Relaxed structures from a DFT study of P on O's site in In2O3 (Ia-3); P relaxed off the site, like an interstitial beside a vacancy

They can include metastable forms, forms that only their symmetry keeps from distorting, and reference structures, such as a clean host or a free molecule. Many lattices were held, and may come from another functional.

A supercell with the defect (32 In, 47 O and 1 P atoms, charge +5), relaxed in r2SCAN:
80
Lattice="0 0 -10.1756 0 10.1756 0 10.1756 0 0" pbc="T T T"
In 7.569 2.184 -10.167
In 2.627 2.887 -10.167
In 2.598 7.97 -10.173
In 10.155 5.123 -10.129
In 0.03 10.104 -10.135
O 1.412 6.474 -9.267
O 8.774 8.757 -9.278
O 3.672 1.331 -9.22
O 6.51 3.737 -9.224
O 6.415 0.951 -8.79
O 3.776 4.121 -8.777
O 6.051 6.507 -8.84
O 4.134 8.741 -8.837
O 9.145 1.327 -8.659
O 1.059 3.712 -8.662
O 8.836 6.033 -8.709
O 1.345 9.208 -8.701
In 5.103 2.54 -8.044
In 0.001 7.611 -8.038
In 2.333 5.274 -7.813
In 7.84 9.956 -7.831
In 7.252 5.09 -7.666
In 2.931 10.147 -7.663
In 10.175 2.534 -7.352
In 5.09 7.62 -7.304
O 4.234 1.356 -6.501
O 5.96 3.713 -6.48
O 8.79 4.017 -6.489
O 3.74 6.064 -6.506
O 1.009 6.476 -6.497
O 9.148 8.749 -6.514
O 6.428 9.195 -6.51
O 1.405 1.032 -6.429
O 6.533 6.43 -6.064
O 3.643 8.821 -6.055
O 0.98 3.393 -5.28
O 9.28 1.649 -5.231
In 2.853 2.209 -5.227
In 7.374 2.93 -5.162
In 10.005 5.364 -5.207
In 0.129 9.871 -5.243
In 5.103 5.162 -5.061
In 2.582 7.276 -5.058
In 7.575 7.985 -5.058
In 5.071 10.105 -5.065
P 0.041 2.547 -4.32
O 6.472 1.334 -4.175
O 3.688 3.774 -4.171
O 8.661 6.433 -4.055
O 1.495 8.89 -4.057
O 9.23 3.633 -3.762
O 3.617 1 -3.67
O 1.281 6.087 -3.703
O 4.1 6.517 -3.726
O 6.064 8.761 -3.726
O 8.892 9.205 -3.705
O 6.469 4.123 -3.648
In 5.084 2.552 -2.862
In 10.16 7.631 -2.81
In 2.844 5.108 -2.543
In 7.911 5.126 -2.466
In 2.3 10.08 -2.452
In 7.325 10.161 -2.547
In 5.103 7.616 -2.193
In 0.018 2.524 -1.789
O 6.081 1.408 -1.394
O 4.094 3.673 -1.387
O 6.393 6.062 -1.418
O 3.81 9.167 -1.414
O 8.85 0.941 -1.313
O 1.344 4.12 -1.308
O 9.184 6.488 -1.324
O 1.008 8.732 -1.319
O 1.501 1.284 -0.98
O 3.642 6.413 -0.98
O 6.552 8.832 -0.984
O 8.717 3.755 -0.93
In 5.083 5.092 -0.03
In 7.593 7.257 -0.01
In 5.106 10.153 -0.03

A supercell with the defect (64 In, 95 O and 1 P atoms, charge +5), relaxed in r2SCAN:
160
Lattice="-10.1756 -10.1756 0 -10.1756 0 -10.1756 0 -10.1756 -10.1756" pbc="T T T"
O -11.564 -11.562 -19.46
O -14.294 -13.843 -18.988
O -16.572 -16.252 -18.929
In -12.532 -10.38 -18.019
In -13.053 -15.27 -17.788
In -15.272 -12.718 -17.461
In -10.179 -7.636 -17.529
O -16.113 -18.999 -16.671
O -16.608 -14.295 -16.677
O -11.23 -11.549 -16.715
O -13.933 -11.139 -16.682
O -14.298 -16.692 -16.601
O -8.762 -9.15 -16.611
O -13.838 -13.904 -16.237
O -9.196 -6.785 -15.488
In -17.497 -18.166 -15.397
In -10.043 -10.497 -15.43
O -11.06 -8.53 -15.448
In -12.722 -17.48 -15.253
In -15.217 -15.239 -15.253
In -10.185 -15.257 -15.247
In -17.795 -13.049 -15.238
In -12.753 -12.389 -15.237
P -10.107 -7.662 -14.52
O -16.687 -16.585 -14.361
O -13.819 -8.833 -14.368
O -13.892 -19.016 -14.273
O -11.607 -13.906 -14.277
O -8.672 -11.445 -14.234
O -11.152 -16.685 -13.89
O -19.074 -14.299 -13.891
O -16.245 -13.843 -13.924
O -14.285 -11.58 -13.926
O -11.452 -11.137 -13.899
O -11.093 -6.592 -13.926
O -13.918 -16.242 -13.829
O -8.833 -14.254 -13.81
O -6.557 -9.182 -13.839
In -15.246 -17.783 -13.042
In -10.197 -12.745 -13.014
In -13.036 -10.181 -12.755
In -12.384 -15.271 -12.705
In -17.495 -15.24 -12.747
In -2.884 -10.176 -12.68
In -7.892 -10.263 -12.626
In -12.442 -5.031 -12.636
In -10.178 -17.805 -12.354
In -15.264 -12.714 -12.384
In -5.081 -12.728 -12.349
In -10.175 -7.626 -11.941
O -13.934 -14.293 -11.61
O -6.388 -11.176 -11.573
O -16.596 -11.139 -11.609
O -11.496 -9.238 -11.581
O -14.254 -8.757 -11.564
O -6.096 -6.494 -11.562
O -8.844 -6.026 -11.568
O -11.534 -19.37 -11.516
O -8.828 -16.237 -11.519
O -11.171 -13.843 -11.491
O -19.36 -11.595 -11.493
O -9.195 -11.612 -11.507
O -4.142 -8.748 -11.515
O -11.152 -3.666 -11.509
O -16.715 -13.918 -11.176
O -13.809 -11.513 -11.181
O -8.675 -8.875 -11.193
O -11.592 -16.617 -11.097
O -6.516 -13.928 -11.112
O -3.661 -11.512 -11.112
O -11.663 -6.393 -11.128
In -7.593 -17.481 -10.175
In -10.202 -15.262 -10.163
In -15.285 -15.242 -10.2
In -12.744 -13.064 -10.178
In -17.787 -12.373 -10.181
In -7.605 -12.37 -10.156
In -20.33 -10.176 -10.168
In -15.241 -10.191 -10.206
In -5.105 -10.169 -10.167
In -12.754 -8.006 -10.151
In -2.589 -7.956 -10.175
In -7.591 -7.254 -10.154
In -15.251 -5.094 -10.168
In -12.744 -2.905 -10.167
In -10.185 -10.241 -10.134
In -10.17 -5.031 -10.127
O -8.79 -13.882 -9.27
O -11.626 -11.538 -9.18
O -16.655 -8.832 -9.205
O -6.547 -8.833 -9.21
O -13.812 -6.428 -9.207
O -3.7 -6.434 -9.205
O -8.724 -3.729 -9.179
O -11.127 -8.753 -8.855
O -9.216 -6.519 -8.852
O -14.304 -13.829 -8.847
O -16.219 -11.615 -8.848
O -6.065 -11.59 -8.812
O -13.905 -9.237 -8.765
O -3.787 -9.185 -8.763
O -6.441 -6.026 -8.759
O -11.515 -14.322 -8.71
O -8.833 -11.163 -8.732
O -11.523 -4.102 -8.729
O -8.842 -0.939 -8.705
O -9.112 -16.634 -8.644
O -1.061 -8.826 -8.638
In -10.207 -12.71 -7.989
In -15.192 -7.638 -8.008
In -5.152 -7.619 -7.991
In -10.15 -2.563 -8.004
In -7.839 -15.073 -7.824
In -17.407 -10.207 -7.675
In -2.937 -5.071 -7.669
In -12.372 -10.186 -7.613
In -7.309 -10.164 -7.61
In -7.978 -5.079 -7.611
In -10.18 -7.629 -7.284
In -5.085 -2.549 -7.296
O -9.154 -13.924 -6.517
O -13.917 -11.167 -6.512
O -8.843 -9.187 -6.493
O -4.209 -6.454 -6.471
O -11.519 -6.067 -6.495
O -1.389 -6.145 -6.481
O -6.439 -4.096 -6.51
O -11.127 -11.656 -6.39
O -6.069 -8.74 -6.428
O -9.227 -3.589 -6.385
O -6.524 -11.529 -6.057
O -11.616 -8.852 -6.056
O -8.75 -6.399 -6.056
O -3.648 -3.757 -6.048
O -6.528 -1.333 -6.045
In -10.336 -14.986 -5.202
In -2.789 -7.219 -5.152
In -12.747 -12.353 -5.071
In -10.175 -10.17 -5.069
In -5.132 -10.178 -5.084
In -7.642 -7.951 -5.076
In -5.125 -5.034 -5.063
In -7.606 -2.904 -5.07
In -5.058 -0.062 -5.065
O -8.757 -11.527 -4.102
O -6.502 -6.413 -4.095
O -1.518 -3.764 -4.053
O -6.43 -9.189 -3.655
O -9.202 -8.748 -3.712
O -6.068 -3.646 -3.711
O -4.12 -1.432 -3.71
O -11.527 -11.152 -3.634
O -3.706 -6.042 -3.642
In -5.113 -7.638 -2.87
In -10.173 -12.687 -2.843
In -7.969 -10.165 -2.534
In -7.303 -5.08 -2.506
O -3.777 -4.1 -1.395
O -6.048 -6.513 -1.333
O -8.765 -8.819 -0.924

A supercell with the defect (32 In, 47 O and 1 P atoms, charge +5), relaxed in HSE06:
80
Lattice="0 0 -10.1514 0 10.1514 0 10.1514 0 0" pbc="T T T"
In 7.547 2.184 -10.136
In 2.623 2.889 -10.129
In 10.127 5.117 -10.099
In 2.59 7.956 -10.137
In 0.027 10.08 -10.095
O 3.663 1.336 -9.183
O 6.491 3.732 -9.193
O 1.402 6.467 -9.234
O 8.749 8.737 -9.242
O 6.398 0.957 -8.763
O 6.035 6.498 -8.809
O 4.115 8.728 -8.802
O 3.765 4.119 -8.748
O 8.812 6.023 -8.681
O 1.337 9.19 -8.666
O 9.12 1.325 -8.613
O 1.058 3.711 -8.617
In 5.088 2.541 -8.015
In 10.146 7.599 -8.006
In 2.324 5.273 -7.791
In 7.817 9.936 -7.808
In 7.23 5.085 -7.641
In 2.918 10.132 -7.633
In 10.147 2.535 -7.318
In 5.073 7.609 -7.276
O 4.208 1.366 -6.474
O 5.947 3.713 -6.458
O 8.77 4.008 -6.467
O 3.72 6.064 -6.484
O 1.002 6.465 -6.471
O 9.123 8.742 -6.486
O 6.411 9.178 -6.489
O 1.388 1.043 -6.392
O 6.508 6.422 -6.042
O 3.632 8.812 -6.03
O 9.254 1.655 -5.169
In 2.836 2.204 -5.194
O 0.975 3.387 -5.218
In 9.978 5.365 -5.184
In 0.112 9.861 -5.212
In 7.347 2.944 -5.134
In 5.079 5.158 -5.044
In 2.572 7.272 -5.035
In 7.547 7.975 -5.036
In 5.058 10.093 -5.049
P 0.008 2.579 -4.271
O 6.447 1.347 -4.158
O 3.675 3.77 -4.153
O 8.638 6.434 -4.04
O 1.482 8.89 -4.038
O 9.171 3.676 -3.77
O 1.276 6.092 -3.682
O 4.083 6.509 -3.709
O 6.043 8.754 -3.709
O 8.861 9.187 -3.68
O 3.598 1.006 -3.646
O 6.439 4.127 -3.629
In 5.068 2.556 -2.846
In 10.13 7.622 -2.793
In 2.835 5.103 -2.526
In 7.886 5.126 -2.453
In 7.299 10.144 -2.528
In 2.296 10.055 -2.428
In 5.087 7.604 -2.179
In 0.026 2.511 -1.768
O 6.065 1.411 -1.383
O 4.079 3.672 -1.375
O 6.375 6.058 -1.403
O 3.799 9.147 -1.395
O 8.826 0.942 -1.285
O 1.341 4.111 -1.286
O 9.154 6.477 -1.313
O 1.005 8.715 -1.304
O 1.498 1.28 -0.961
O 3.632 6.404 -0.97
O 6.53 8.817 -0.973
O 8.702 3.744 -0.929
In 5.068 5.087 -0.021
In 7.57 7.245 -0.001
In 5.091 10.135 -0.018

A supercell with the defect (32 In, 47 O and 1 P atoms, charge +5), relaxed in PBEsol:
80
Lattice="0 0 -10.1698 0 10.1698 0 10.1698 0 0" pbc="T T T"
In 7.58 7.263 -10.164
In 2.589 7.98 -10.155
In 7.556 2.191 -10.146
In 2.615 2.897 -10.15
In 10.142 5.133 -10.108
In 0.023 10.115 -10.123
O 8.765 8.765 -9.262
O 3.663 1.34 -9.202
O 6.494 3.745 -9.201
O 1.405 6.482 -9.247
O 6.403 0.962 -8.77
O 3.764 4.126 -8.758
O 6.042 6.509 -8.819
O 4.125 8.748 -8.819
O 9.13 1.336 -8.652
O 1.051 3.724 -8.653
O 8.822 6.045 -8.693
O 1.338 9.213 -8.692
In 5.092 2.549 -8.025
In 10.166 7.619 -8.021
In 2.322 5.28 -7.793
In 7.832 9.961 -7.813
In 7.243 5.096 -7.645
In 2.923 10.15 -7.647
In 10.161 2.543 -7.342
In 5.081 7.624 -7.284
O 4.224 1.361 -6.486
O 5.957 3.717 -6.46
O 8.782 4.027 -6.464
O 3.733 6.068 -6.487
O 1.006 6.482 -6.479
O 9.134 8.749 -6.499
O 6.422 9.195 -6.491
O 1.396 1.037 -6.415
O 6.52 6.434 -6.048
O 3.639 8.824 -6.041
O 0.986 3.409 -5.296
O 9.254 1.645 -5.25
In 2.846 2.208 -5.206
In 10.003 5.36 -5.187
In 0.125 9.868 -5.23
In 7.374 2.936 -5.14
In 5.097 5.163 -5.045
In 2.577 7.277 -5.044
In 7.568 7.985 -5.043
In 5.066 10.107 -5.05
P 0.065 2.517 -4.33
O 6.461 1.342 -4.153
O 3.687 3.775 -4.149
O 8.655 6.428 -4.037
O 1.488 8.888 -4.04
O 3.618 1.003 -3.654
O 9.249 3.602 -3.721
O 1.279 6.092 -3.69
O 4.094 6.517 -3.711
O 6.058 8.764 -3.711
O 8.881 9.202 -3.694
O 6.47 4.128 -3.631
In 5.078 2.559 -2.848
In 10.152 7.634 -2.801
In 2.841 5.113 -2.529
In 7.313 10.164 -2.535
In 7.899 5.137 -2.447
In 2.288 10.089 -2.441
In 5.091 7.623 -2.178
In 10.169 2.55 -1.776
O 6.073 1.414 -1.377
O 4.084 3.683 -1.372
O 6.381 6.073 -1.4
O 3.798 9.173 -1.4
O 8.836 0.958 -1.307
O 1.336 4.132 -1.295
O 9.172 6.496 -1.31
O 1 8.742 -1.309
O 1.486 1.301 -0.979
O 3.635 6.421 -0.969
O 6.539 8.837 -0.973
O 8.696 3.775 -0.908
In 5.071 5.1 -0.013
In 5.097 10.158 -0.017
